Relaxed structures: MnFeNi2

Biaxial strain was applied to MnFeNi2 in the (001) plane. Positive strain is tensile. The atoms and the rest of the lattice relaxed, so that the only stress is the imposed one.

MnFeNi2 (P4/mmm), spin-polarized, relaxed in RPBE (VASP):
{"group": "P4/mmm", "cell": {"a": 3.621, "c": 3.615}, "sites": [["Fe", "1c", 0.5, 0.5, 0], ["Mn", "1a", 0, 0, 0], ["Ni", "2e", 0, 0.5, 0.5]]}

MnFeNi2 (P4/mmm), -1% biaxial strain in the (001) plane, spin-polarized, relaxed in PBEsol (Quantum ESPRESSO):
{"group": "P4/mmm", "cell": {"a": 3.467, "c": 3.571}, "sites": [["Fe", "1c", 0.5, 0.5, 0], ["Mn", "1a", 0, 0, 0], ["Ni", "2e", 0, 0.5, 0.5]]}

MnFeNi2 (P4/mmm), -1% biaxial strain in the (001) plane, spin-polarized, relaxed in RPBE (VASP):
{"group": "P4/mmm", "cell": {"a": 3.585, "c": 3.649}, "sites": [["Fe", "1c", 0.5, 0.5, 0], ["Mn", "1a", 0, 0, 0], ["Ni", "2e", 0, 0.5, 0.5]]}

MnFeNi2 (P4/mmm), -2% biaxial strain in the (001) plane, spin-polarized, relaxed in PBEsol (Quantum ESPRESSO):
{"group": "P4/mmm", "cell": {"a": 3.432, "c": 3.604}, "sites": [["Fe", "1c", 0.5, 0.5, 0], ["Mn", "1a", 0, 0, 0], ["Ni", "2e", 0, 0.5, 0.5]]}

MnFeNi2 (P4/mmm), -2% biaxial strain in the (001) plane, spin-polarized, relaxed in RPBE (VASP):
{"group": "P4/mmm", "cell": {"a": 3.549, "c": 3.683}, "sites": [["Fe", "1c", 0.5, 0.5, 0], ["Mn", "1a", 0, 0, 0], ["Ni", "2e", 0, 0.5, 0.5]]}

MnFeNi2 (P4/mmm), -3% biaxial strain in the (001) plane, spin-polarized, relaxed in PBEsol (Quantum ESPRESSO):
{"group": "P4/mmm", "cell": {"a": 3.397, "c": 3.639}, "sites": [["Fe", "1c", 0.5, 0.5, 0], ["Mn", "1a", 0, 0, 0], ["Ni", "2e", 0, 0.5, 0.5]]}

MnFeNi2 (P4/mmm), -3% biaxial strain in the (001) plane, spin-polarized, relaxed in RPBE (VASP):
{"group": "P4/mmm", "cell": {"a": 3.513, "c": 3.718}, "sites": [["Fe", "1c", 0.5, 0.5, 0], ["Mn", "1a", 0, 0, 0], ["Ni", "2e", 0, 0.5, 0.5]]}

MnFeNi2 (P4/mmm), -3% biaxial strain in the (001) plane, other dimensions held, spin-polarized, relaxed in PBEsol (Quantum ESPRESSO):
{"group": "P4/mmm", "cell": {"a": 3.397, "c": 3.537}, "sites": [["Fe", "1c", 0.5, 0.5, 0], ["Mn", "1a", 0, 0, 0], ["Ni", "2e", 0, 0.5, 0.5]]}

MnFeNi2 (P4/mmm), -3% biaxial strain in the (001) plane, other dimensions held, spin-polarized, relaxed in RPBE (VASP):
{"group": "P4/mmm", "cell": {"a": 3.513, "c": 3.615}, "sites": [["Fe", "1c", 0.5, 0.5, 0], ["Mn", "1a", 0, 0, 0], ["Ni", "2e", 0, 0.5, 0.5]]}
